Relaxed structures: SrCo2P2

In SrCo2P2, every Sr atom was replaced by Ba, La or Eu. Each began in the structure of SrCo2P2, and the atoms and the lattice relaxed within its symmetry.

BaCo2P2 (I4/mmm), spin-polarized, relaxed in PBEsol (VASP):
{"group": "I4/mmm", "cell": {"a": 3.741, "c": 12.362}, "sites": [["Ba", "2a", 0, 0, 0], ["Co", "4d", 0, 0.5, 0.25], ["P", "4e", 0, 0, 0.3421]]}

LaCo2P2 (I4/mmm), held on the lattice of SrCo2P2, spin-polarized, relaxed in PBEsol (VASP):
{"group": "I4/mmm", "cell": {"a": 3.728, "c": 11.445}, "sites": [["Co", "4d", 0, 0.5, 0.25], ["La", "2a", 0, 0, 0], ["P", "4e", 0, 0, 0.3523]]}
